Relaxed structures: Sn2Cd3S3Se2

In Sn2Cd3S3Se2, every Cd atom was replaced by Mn or Zn. Each began in the structure of Sn2Cd3S3Se2, and the atoms and the lattice relaxed within its symmetry.

Sn2Cd3S3Se2 (R3m), unstable to distortion according to a learned potential, relaxed in PBEsol (VASP):
{"group": "R3m", "cell": {"a": 4.206, "c": 56.869}, "sites": [["Cd", "3a", 0, 0, 0.0071], ["Cd", "3a", 0, 0, 0.4035], ["Cd", "3a", 0, 0, 0.7946], ["S", "3a", 0, 0, 0.247], ["S", "3a", 0, 0, 0.4486], ["S", "3a", 0, 0, 0.84], ["Se", "3a", 0, 0, 0.0539], ["Se", "3a", 0, 0, 0.6567], ["Sn", "3a", 0, 0, 0.1956], ["Sn", "3a", 0, 0, 0.6031]]}

Sn2Mn3S3Se2 (R3m), held on the lattice of Sn2Cd3S3Se2, spin-polarized, relaxed in PBEsol (VASP):
{"group": "R3m", "cell": {"a": 4.206, "c": 56.861}, "sites": [["Mn", "3a", 0, 0, 0.0112], ["Mn", "3a", 0, 0, 0.4043], ["Mn", "3a", 0, 0, 0.791], ["S", "3a", 0, 0, 0.2472], ["S", "3a", 0, 0, 0.4476], ["S", "3a", 0, 0, 0.8338], ["Se", "3a", 0, 0, 0.057], ["Se", "3a", 0, 0, 0.6647], ["Sn", "3a", 0, 0, 0.19], ["Sn", "3a", 0, 0, 0.6032]]}
